Relaxed structures: CsCdF3

In CsCdF3, a fraction x of the Cs atoms was replaced by Rb. Every composition used one cell of 10 atoms with 2 of these sites, and the atoms and the lattice relaxed.

CsCdF3 (Pm-3m), relaxed in revPBE+D3 (SIESTA):
{"group": "Pm-3m", "cell": {"a": 4.603}, "sites": [["Cd", "1b", 0.5, 0.5, 0.5], ["Cs", "1a", 0, 0, 0], ["F", "3c", 0, 0.5, 0.5]]}

CsRbCd2F6 (Fm-3m), relaxed in revPBE+D3 (SIESTA):
{"group": "Fm-3m", "cell": {"a": 9.141}, "sites": [["Cd", "8c", 0.25, 0.25, 0.25], ["Cs", "4b", 0, 0, 0.5], ["F", "24d", 0, 0.25, 0.25], ["Rb", "4a", 0, 0, 0]]}

RbCdF3 (Pm-3m), relaxed in revPBE+D3 (SIESTA):
{"group": "Pm-3m", "cell": {"a": 4.532}, "sites": [["Cd", "1b", 0.5, 0.5, 0.5], ["F", "3c", 0, 0.5, 0.5], ["Rb", "1a", 0, 0, 0]]}
